Relaxed structures: Pb3CdSSe3

Biaxial strain was applied to Pb3CdSSe3 in the (001) plane. Positive strain is tensile. The atoms and the rest of the lattice relaxed, so that the only stress is the imposed one.

Pb3CdSSe3 (P4mm), unstable to distortion according to a learned potential, relaxed in r2SCAN (VASP):
{"group": "P4mm", "cell": {"a": 4.268, "c": 12.02}, "sites": [["Cd", "1a", 0, 0, 0.7438], ["Pb", "1a", 0, 0, 0.2539], ["Pb", "1b", 0.5, 0.5, 0.5085], ["Pb", "1b", 0.5, 0.5, 0.9932], ["S", "1a", 0, 0, 0.5175], ["Se", "1a", 0, 0, 0.9826], ["Se", "1b", 0.5, 0.5, 0.251], ["Se", "1b", 0.5, 0.5, 0.7495]]}

Pb3CdSSe3 (P4mm), unstable to distortion according to a learned potential, relaxed in PBEsol (GPAW):
{"group": "P4mm", "cell": {"a": 4.204, "c": 11.864}, "sites": [["Cd", "1a", 0, 0, 0.7434], ["Pb", "1a", 0, 0, 0.2546], ["Pb", "1b", 0.5, 0.5, 0.5068], ["Pb", "1b", 0.5, 0.5, 0.9945], ["S", "1a", 0, 0, 0.5149], ["Se", "1a", 0, 0, 0.9852], ["Se", "1b", 0.5, 0.5, 0.2507], ["Se", "1b", 0.5, 0.5, 0.7498]]}

Pb3CdSSe3 (P4mm), unstable to distortion according to a learned potential, relaxed in vdW-DF2 (VASP) (doubtful: the k-mesh, or the interpolation on it, may be too coarse):
{"group": "P4mm", "cell": {"a": 4.427, "c": 12.486}, "sites": [["Cd", "1a", 0, 0, 0.7429], ["Pb", "1a", 0, 0, 0.2551], ["Pb", "1b", 0.5, 0.5, 0.5073], ["Pb", "1b", 0.5, 0.5, 0.9939], ["S", "1a", 0, 0, 0.5138], ["Se", "1a", 0, 0, 0.9861], ["Se", "1b", 0.5, 0.5, 0.2515], ["Se", "1b", 0.5, 0.5, 0.7492]]}

Pb3CdSSe3 (P4mm), unstable to distortion according to a learned potential, relaxed in LDA (Quantum ESPRESSO):
{"group": "P4mm", "cell": {"a": 4.164, "c": 11.752}, "sites": [["Cd", "1a", 0, 0, 0.7436], ["Pb", "1a", 0, 0, 0.2548], ["Pb", "1b", 0.5, 0.5, 0.5065], ["Pb", "1b", 0.5, 0.5, 0.9948], ["S", "1a", 0, 0, 0.5145], ["Se", "1a", 0, 0, 0.9854], ["Se", "1b", 0.5, 0.5, 0.2508], ["Se", "1b", 0.5, 0.5, 0.7498]]}

Pb3CdSSe3 (P4mm), unstable to distortion according to a learned potential, relaxed in WC (SIESTA):
{"group": "P4mm", "cell": {"a": 4.234, "c": 11.952}, "sites": [["Cd", "1a", 0, 0, 0.7432], ["Pb", "1a", 0, 0, 0.2551], ["Pb", "1b", 0.5, 0.5, 0.507], ["Pb", "1b", 0.5, 0.5, 0.9951], ["S", "1a", 0, 0, 0.5151], ["Se", "1a", 0, 0, 0.9835], ["Se", "1b", 0.5, 0.5, 0.251], ["Se", "1b", 0.5, 0.5, 0.75]]}

Pb3CdSSe3 (P4mm), -1% biaxial strain in the (001) plane, relaxed in r2SCAN (VASP) (doubtful: the k-mesh, or the interpolation on it, may be too coarse):
{"group": "P4mm", "cell": {"a": 4.225, "c": 12.053}, "sites": [["Cd", "1a", 0, 0, 0.7435], ["Pb", "1a", 0, 0, 0.2541], ["Pb", "1b", 0.5, 0.5, 0.5077], ["Pb", "1b", 0.5, 0.5, 0.9938], ["S", "1a", 0, 0, 0.5162], ["Se", "1a", 0, 0, 0.9844], ["Se", "1b", 0.5, 0.5, 0.2508], ["Se", "1b", 0.5, 0.5, 0.7495]]}

Pb3CdSSe3 (P4mm), -1% biaxial strain in the (001) plane, relaxed in PBEsol (GPAW):
{"group": "P4mm", "cell": {"a": 4.162, "c": 11.902}, "sites": [["Cd", "1a", 0, 0, 0.7432], ["Pb", "1a", 0, 0, 0.2546], ["Pb", "1b", 0.5, 0.5, 0.5065], ["Pb", "1b", 0.5, 0.5, 0.9949], ["S", "1a", 0, 0, 0.5146], ["Se", "1a", 0, 0, 0.9858], ["Se", "1b", 0.5, 0.5, 0.2507], ["Se", "1b", 0.5, 0.5, 0.7498]]}

Pb3CdSSe3 (P4mm), -1% biaxial strain in the (001) plane, relaxed in vdW-DF2 (VASP) (doubtful: the k-mesh, or the interpolation on it, may be too coarse):
{"group": "P4mm", "cell": {"a": 4.382, "c": 12.532}, "sites": [["Cd", "1a", 0, 0, 0.7426], ["Pb", "1a", 0, 0, 0.2547], ["Pb", "1b", 0.5, 0.5, 0.5069], ["Pb", "1b", 0.5, 0.5, 0.9943], ["S", "1a", 0, 0, 0.5135], ["Se", "1a", 0, 0, 0.9869], ["Se", "1b", 0.5, 0.5, 0.2516], ["Se", "1b", 0.5, 0.5, 0.7494]]}

Pb3CdSSe3 (P4mm), -1% biaxial strain in the (001) plane, relaxed in WC (SIESTA):
{"group": "P4mm", "cell": {"a": 4.192, "c": 11.984}, "sites": [["Cd", "1a", 0, 0, 0.7433], ["Pb", "1a", 0, 0, 0.2555], ["Pb", "1b", 0.5, 0.5, 0.5066], ["Pb", "1b", 0.5, 0.5, 0.9953], ["S", "1a", 0, 0, 0.5143], ["Se", "1a", 0, 0, 0.9847], ["Se", "1b", 0.5, 0.5, 0.2505], ["Se", "1b", 0.5, 0.5, 0.7498]]}

Pb3CdSSe3 (P4mm), -0.5% biaxial strain in the (001) plane, relaxed in r2SCAN (VASP):
{"group": "P4mm", "cell": {"a": 4.247, "c": 12.039}, "sites": [["Cd", "1a", 0, 0, 0.7437], ["Pb", "1a", 0, 0, 0.2536], ["Pb", "1b", 0.5, 0.5, 0.5083], ["Pb", "1b", 0.5, 0.5, 0.9934], ["S", "1a", 0, 0, 0.5174], ["Se", "1a", 0, 0, 0.9829], ["Se", "1b", 0.5, 0.5, 0.2511], ["Se", "1b", 0.5, 0.5, 0.7496]]}

Pb3CdSSe3 (P4mm), -0.5% biaxial strain in the (001) plane, relaxed in PBEsol (GPAW):
{"group": "P4mm", "cell": {"a": 4.183, "c": 11.883}, "sites": [["Cd", "1a", 0, 0, 0.7433], ["Pb", "1a", 0, 0, 0.2546], ["Pb", "1b", 0.5, 0.5, 0.5067], ["Pb", "1b", 0.5, 0.5, 0.9947], ["S", "1a", 0, 0, 0.5147], ["Se", "1a", 0, 0, 0.9855], ["Se", "1b", 0.5, 0.5, 0.2507], ["Se", "1b", 0.5, 0.5, 0.7498]]}

Pb3CdSSe3 (P4mm), -0.5% biaxial strain in the (001) plane, relaxed in vdW-DF2 (VASP) (doubtful: the k-mesh, or the interpolation on it, may be too coarse):
{"group": "P4mm", "cell": {"a": 4.405, "c": 12.509}, "sites": [["Cd", "1a", 0, 0, 0.7426], ["Pb", "1a", 0, 0, 0.2547], ["Pb", "1b", 0.5, 0.5, 0.5071], ["Pb", "1b", 0.5, 0.5, 0.9941], ["S", "1a", 0, 0, 0.5138], ["Se", "1a", 0, 0, 0.9866], ["Se", "1b", 0.5, 0.5, 0.2517], ["Se", "1b", 0.5, 0.5, 0.7494]]}

Pb3CdSSe3 (P4mm), -0.5% biaxial strain in the (001) plane, relaxed in WC (SIESTA):
{"group": "P4mm", "cell": {"a": 4.213, "c": 11.967}, "sites": [["Cd", "1a", 0, 0, 0.7432], ["Pb", "1a", 0, 0, 0.2552], ["Pb", "1b", 0.5, 0.5, 0.5068], ["Pb", "1b", 0.5, 0.5, 0.9952], ["S", "1a", 0, 0, 0.5148], ["Se", "1a", 0, 0, 0.984], ["Se", "1b", 0.5, 0.5, 0.2508], ["Se", "1b", 0.5, 0.5, 0.7499]]}

Pb3CdSSe3 (P4mm), +0.5% biaxial strain in the (001) plane, relaxed in r2SCAN (VASP):
{"group": "P4mm", "cell": {"a": 4.289, "c": 12.003}, "sites": [["Cd", "1a", 0, 0, 0.7439], ["Pb", "1a", 0, 0, 0.2542], ["Pb", "1b", 0.5, 0.5, 0.5087], ["Pb", "1b", 0.5, 0.5, 0.9929], ["S", "1a", 0, 0, 0.5176], ["Se", "1a", 0, 0, 0.9823], ["Se", "1b", 0.5, 0.5, 0.251], ["Se", "1b", 0.5, 0.5, 0.7494]]}

Pb3CdSSe3 (P4mm), +0.5% biaxial strain in the (001) plane, relaxed in PBEsol (GPAW):
{"group": "P4mm", "cell": {"a": 4.225, "c": 11.848}, "sites": [["Cd", "1a", 0, 0, 0.7434], ["Pb", "1a", 0, 0, 0.2547], ["Pb", "1b", 0.5, 0.5, 0.507], ["Pb", "1b", 0.5, 0.5, 0.9943], ["S", "1a", 0, 0, 0.5151], ["Se", "1a", 0, 0, 0.9849], ["Se", "1b", 0.5, 0.5, 0.2508], ["Se", "1b", 0.5, 0.5, 0.7497]]}

Pb3CdSSe3 (P4mm), +0.5% biaxial strain in the (001) plane, relaxed in vdW-DF2 (VASP) (doubtful: the k-mesh, or the interpolation on it, may be too coarse):
{"group": "P4mm", "cell": {"a": 4.449, "c": 12.463}, "sites": [["Cd", "1a", 0, 0, 0.7432], ["Pb", "1a", 0, 0, 0.2557], ["Pb", "1b", 0.5, 0.5, 0.5076], ["Pb", "1b", 0.5, 0.5, 0.9938], ["S", "1a", 0, 0, 0.5138], ["Se", "1a", 0, 0, 0.9855], ["Se", "1b", 0.5, 0.5, 0.2514], ["Se", "1b", 0.5, 0.5, 0.749]]}

Pb3CdSSe3 (P4mm), +0.5% biaxial strain in the (001) plane, relaxed in WC (SIESTA):
{"group": "P4mm", "cell": {"a": 4.256, "c": 11.937}, "sites": [["Cd", "1a", 0, 0, 0.7433], ["Pb", "1a", 0, 0, 0.2552], ["Pb", "1b", 0.5, 0.5, 0.5071], ["Pb", "1b", 0.5, 0.5, 0.9949], ["S", "1a", 0, 0, 0.5152], ["Se", "1a", 0, 0, 0.9834], ["Se", "1b", 0.5, 0.5, 0.251], ["Se", "1b", 0.5, 0.5, 0.7499]]}

Pb3CdSSe3 (P4mm), +1% biaxial strain in the (001) plane, relaxed in r2SCAN (VASP):
{"group": "P4mm", "cell": {"a": 4.311, "c": 11.985}, "sites": [["Cd", "1a", 0, 0, 0.7439], ["Pb", "1a", 0, 0, 0.2545], ["Pb", "1b", 0.5, 0.5, 0.5089], ["Pb", "1b", 0.5, 0.5, 0.9927], ["S", "1a", 0, 0, 0.5177], ["Se", "1a", 0, 0, 0.9821], ["Se", "1b", 0.5, 0.5, 0.251], ["Se", "1b", 0.5, 0.5, 0.7493]]}

Pb3CdSSe3 (P4mm), +1% biaxial strain in the (001) plane, relaxed in PBEsol (GPAW):
{"group": "P4mm", "cell": {"a": 4.246, "c": 11.832}, "sites": [["Cd", "1a", 0, 0, 0.7435], ["Pb", "1a", 0, 0, 0.2548], ["Pb", "1b", 0.5, 0.5, 0.5072], ["Pb", "1b", 0.5, 0.5, 0.9942], ["S", "1a", 0, 0, 0.5153], ["Se", "1a", 0, 0, 0.9846], ["Se", "1b", 0.5, 0.5, 0.2508], ["Se", "1b", 0.5, 0.5, 0.7497]]}

Pb3CdSSe3 (P4mm), +1% biaxial strain in the (001) plane, relaxed in vdW-DF2 (VASP) (doubtful: the k-mesh, or the interpolation on it, may be too coarse):
{"group": "P4mm", "cell": {"a": 4.471, "c": 12.441}, "sites": [["Cd", "1a", 0, 0, 0.7435], ["Pb", "1a", 0, 0, 0.256], ["Pb", "1b", 0.5, 0.5, 0.508], ["Pb", "1b", 0.5, 0.5, 0.9935], ["S", "1a", 0, 0, 0.5146], ["Se", "1a", 0, 0, 0.9842], ["Se", "1b", 0.5, 0.5, 0.2514], ["Se", "1b", 0.5, 0.5, 0.7489]]}

Pb3CdSSe3 (P4mm), +1% biaxial strain in the (001) plane, relaxed in LDA (Quantum ESPRESSO):
{"group": "P4mm", "cell": {"a": 4.206, "c": 11.722}, "sites": [["Cd", "1a", 0, 0, 0.7438], ["Pb", "1a", 0, 0, 0.255], ["Pb", "1b", 0.5, 0.5, 0.5068], ["Pb", "1b", 0.5, 0.5, 0.9944], ["S", "1a", 0, 0, 0.5148], ["Se", "1a", 0, 0, 0.9848], ["Se", "1b", 0.5, 0.5, 0.2508], ["Se", "1b", 0.5, 0.5, 0.7496]]}

Pb3CdSSe3 (P4mm), +1% biaxial strain in the (001) plane, relaxed in WC (SIESTA):
{"group": "P4mm", "cell": {"a": 4.277, "c": 11.923}, "sites": [["Cd", "1a", 0, 0, 0.7433], ["Pb", "1a", 0, 0, 0.2553], ["Pb", "1b", 0.5, 0.5, 0.5072], ["Pb", "1b", 0.5, 0.5, 0.9947], ["S", "1a", 0, 0, 0.5153], ["Se", "1a", 0, 0, 0.9831], ["Se", "1b", 0.5, 0.5, 0.2511], ["Se", "1b", 0.5, 0.5, 0.7499]]}

Pb3CdSSe3 (P4mm), +1% biaxial strain in the (001) plane, other dimensions held, relaxed in r2SCAN (VASP):
{"group": "P4mm", "cell": {"a": 4.311, "c": 12.021}, "sites": [["Cd", "1a", 0, 0, 0.7438], ["Pb", "1a", 0, 0, 0.2542], ["Pb", "1b", 0.5, 0.5, 0.5091], ["Pb", "1b", 0.5, 0.5, 0.9926], ["S", "1a", 0, 0, 0.518], ["Se", "1a", 0, 0, 0.9819], ["Se", "1b", 0.5, 0.5, 0.251], ["Se", "1b", 0.5, 0.5, 0.7494]]}

Pb3CdSSe3 (P4mm), +1% biaxial strain in the (001) plane, other dimensions held, relaxed in PBEsol (GPAW):
{"group": "P4mm", "cell": {"a": 4.246, "c": 11.864}, "sites": [["Cd", "1a", 0, 0, 0.7434], ["Pb", "1a", 0, 0, 0.2547], ["Pb", "1b", 0.5, 0.5, 0.5073], ["Pb", "1b", 0.5, 0.5, 0.9941], ["S", "1a", 0, 0, 0.5154], ["Se", "1a", 0, 0, 0.9846], ["Se", "1b", 0.5, 0.5, 0.2508], ["Se", "1b", 0.5, 0.5, 0.7497]]}

Pb3CdSSe3 (P4mm), +1% biaxial strain in the (001) plane, other dimensions held, relaxed in vdW-DF2 (VASP) (doubtful: the k-mesh, or the interpolation on it, may be too coarse):
{"group": "P4mm", "cell": {"a": 4.471, "c": 12.487}, "sites": [["Cd", "1a", 0, 0, 0.7432], ["Pb", "1a", 0, 0, 0.2555], ["Pb", "1b", 0.5, 0.5, 0.5082], ["Pb", "1b", 0.5, 0.5, 0.9933], ["S", "1a", 0, 0, 0.515], ["Se", "1a", 0, 0, 0.9842], ["Se", "1b", 0.5, 0.5, 0.2516], ["Se", "1b", 0.5, 0.5, 0.749]]}

Pb3CdSSe3 (P4mm), +1% biaxial strain in the (001) plane, other dimensions held, relaxed in WC (SIESTA):
{"group": "P4mm", "cell": {"a": 4.277, "c": 11.951}, "sites": [["Cd", "1a", 0, 0, 0.7433], ["Pb", "1a", 0, 0, 0.2552], ["Pb", "1b", 0.5, 0.5, 0.5073], ["Pb", "1b", 0.5, 0.5, 0.9946], ["S", "1a", 0, 0, 0.5155], ["Se", "1a", 0, 0, 0.9831], ["Se", "1b", 0.5, 0.5, 0.2511], ["Se", "1b", 0.5, 0.5, 0.7499]]}
